Computed properties of YNbSi (P4/nmm)

The starting structure is a calculated one from the Open Quantum Materials Database.

Method
We optimised the atoms and lattice with plane-wave r2SCAN in our DFT code, keeping the symmetry. For comparison we relaxed it with PBEsol (our DFT code).

Computing times, on virtual CPUs of a shared Intel Xeon server
Method | k-points | One run
r2SCAN (our DFT code) | 9×9×5 | 31 s on 1 CPU
PBEsol (our DFT code) | 9×9×5 | 23 s on 1 CPU
OFR2 (VASP) | 9×9×5 | not given
LAK (VASP) | 9×9×5 | not given
HSE06 (our DFT code) | 7×7×4 | 95 s on 2 CPUs
PBEsol+DMFT (w2dynamics) | 8×8×4 | not given
One run is the wall time to compute the 6-atom cell from scratch, at fixed geometry with those k-points, plus any analysis of its bands, orbitals and charges, which differs between methods. DMFT's k-points and times are for primitive cells, which can have fewer atoms, and one run covers its bands and all the iterations of its loop.

The plasma energy is the unscreened one, from the bands' slopes on the Fermi surface, which was sampled on a fine grid of its own, and not on the k-mesh. It is not the plasmon's energy, which is shifted by transitions between bands. Among metals that have been measured, Drude fits to optical data mostly come within 10% of such values for simple and noble metals. They are up to about 40% lower for transition metals and their compounds, and lower still for strongly correlated ones. The mean over directions is a root mean square. The product ρλ of resistivity and mean free path follows from the Fermi surface alone, which was sampled on a fine grid of its own, and not on the k-mesh. It assumes one mean free path λ for all electrons, and gives neither ρ nor λ by itself. The smaller it is, the less resistivity a thin film's or wire's surfaces add. As a guide to real films it is rough: among metals that have been measured, fits to resistivity against thickness match it for some, and are larger for most, at times tenfold. The mean over directions is a harmonic one.

Structure
The crystal is tetragonal (P4/nmm). Its primitive cell in POSCAR format:
YNbSi
1.0
4.0134 0 0
0 4.0134 0
0 0 7.7542
Si Y Nb
2 2 2
Direct
0.5 0 0.7609
0 0.5 0.2391
0.5 0 0.3514
0 0.5 0.6486
0 0 0
0.5 0.5 0

Properties
Property | Method and value
Formation energy (eV/atom) | r2SCAN gives −0.702, PBEsol gives −0.683
Volume per atom (Å³) | r2SCAN gives 20.82, PBEsol gives 20.17
Drude plasma energy (mean over directions), in eV | r2SCAN gives 3.47, PBEsol gives 3.56
Resistivity times mean free path, ρλ (mean over directions), in 10⁻¹⁶ Ω m² | r2SCAN gives 13.0, PBEsol gives 12.9

It has no band gap in r2SCAN, and the states at the Fermi level are mainly Y d and Nb d. It has none in HSE06 either. Dynamical mean-field theory (PBEsol+DMFT in w2dynamics; U = 3 eV and J = 0.48 eV on Nb d) describes the paramagnet at 600 K. Such results depend on U and J. The paramagnet is a Fermi liquid. It has a mass enhancement of 1.0 and no large unscreened d moment.

Stability
At 0 K, PBEsol finds it unstable against strain.